Relaxed structures: WMo3S8

Sheets with different numbers of (001) layers were taken from layered WMo3S8, stacked as in the bulk. Indices refer to the conventional cell of the ordered crystal (Cm). On the hexagonal axes of the simpler crystal in which Mo and W aren't told apart, (001) is of the type {0001}. Each sheet stands free in vacuum, and its atoms and in-plane lattice relaxed.

WMo3S8 (Cm), relaxed in r2SCAN+D3(BJ) (VASP):
{"group": "Cm", "cell": {"a": 10.989, "b": 6.344, "c": 6.413, "beta": 106.59}, "sites": [["Mo", "2a", 0.4996, 0, 0.0007], ["Mo", "4b", 0.2504, 0.2492, 0.0007], ["S", "2a", 0.2913, 0, 0.7476], ["S", "2a", 0.2916, 0.5, 0.748], ["S", "2a", 0.3756, 0, 0.2536], ["S", "2a", 0.3758, 0.5, 0.2534], ["S", "4b", 0.0412, 0.2496, 0.7479], ["S", "4b", 0.1254, 0.2496, 0.2534], ["W", "2a", 0.0001, 0, 0.0008]]}

A sheet of WMo3S8 (Cm), 1 layer, relaxed in r2SCAN+D3(BJ) (VASP):
12
Lattice="6.3447 0 0 -3.1723 5.4947 0 0 0 16.1326" pbc="T T F"
S 1.584 0.914 6.511
S 4.761 0.914 6.511
S 0 3.663 6.509
S 3.172 3.666 6.511
W 0 0 8.067
Mo -1.581 2.75 8.067
Mo 1.581 2.75 8.067
Mo 0 5.489 8.067
S 1.584 0.914 9.623
S 4.761 0.914 9.623
S 0 3.663 9.624
S 3.172 3.666 9.623

A sheet of WMo3S8 (Cm), 1 layer, relaxed in PBE+D3(BJ) (VASP):
12
Lattice="6.3094 0 0 -3.1547 5.4641 0 0 0 16.1326" pbc="T T F"
S 1.577 0.911 6.497
S 4.732 0.911 6.497
S 0 3.643 6.498
S 3.155 3.643 6.497
W 0 0 8.067
Mo -1.573 2.734 8.067
Mo 1.573 2.734 8.067
Mo 0 5.46 8.067
S 1.577 0.911 9.636
S 4.732 0.911 9.636
S 0 3.643 9.636
S 3.155 3.643 9.636

A sheet of WMo3S8 (Cm), 2 layers, relaxed in r2SCAN+D3(BJ) (VASP):
24
Lattice="6.3439 0 0 -3.172 5.494 0 0 0 22.1272" pbc="T T F"
S 1.587 0.912 6.412
S 4.764 0.912 6.412
S 0.003 3.661 6.411
S 3.175 3.664 6.412
Mo -1.578 2.748 7.968
Mo 1.584 2.748 7.968
W -3.169 5.492 7.968
Mo 0.003 5.487 7.968
S 1.587 0.912 9.522
S 4.763 0.912 9.522
S 0.003 3.661 9.524
S 3.175 3.664 9.522
S -0.002 1.83 12.606
S 3.175 1.83 12.606
S -1.586 4.578 12.604
S 1.586 4.581 12.606
Mo 1.586 0.91 14.161
W 4.758 0.915 14.16
Mo -0.004 3.665 14.16
Mo 3.177 3.665 14.161
S -0.002 1.83 15.716
S 3.175 1.83 15.716
S -1.586 4.578 15.717
S 1.586 4.581 15.716

A sheet of WMo3S8 (Cm), 2 layers, relaxed in PBE+D3(BJ) (VASP):
24
Lattice="6.3081 0 0 -3.1541 5.463 0 0 0 22.1272" pbc="T T F"
S 1.579 0.909 6.478
S 4.733 0.909 6.478
S 0.002 3.641 6.478
S 3.156 3.641 6.478
Mo -1.571 2.733 8.047
Mo 1.575 2.733 8.048
W -3.152 5.462 8.048
Mo 0.002 5.457 8.047
S 1.579 0.909 9.613
S 4.733 0.909 9.613
S 0.002 3.641 9.613
S 3.156 3.641 9.613
S 0.001 1.82 12.515
S 3.155 1.82 12.516
S -1.576 4.552 12.515
S 1.578 4.552 12.515
Mo 1.578 0.905 14.082
W 4.733 0.91 14.081
Mo -0.003 3.643 14.081
Mo 3.159 3.644 14.082
S -1.576 4.552 15.65
S 0.001 1.82 15.65
S 3.155 1.82 15.651
S 1.578 4.552 15.65
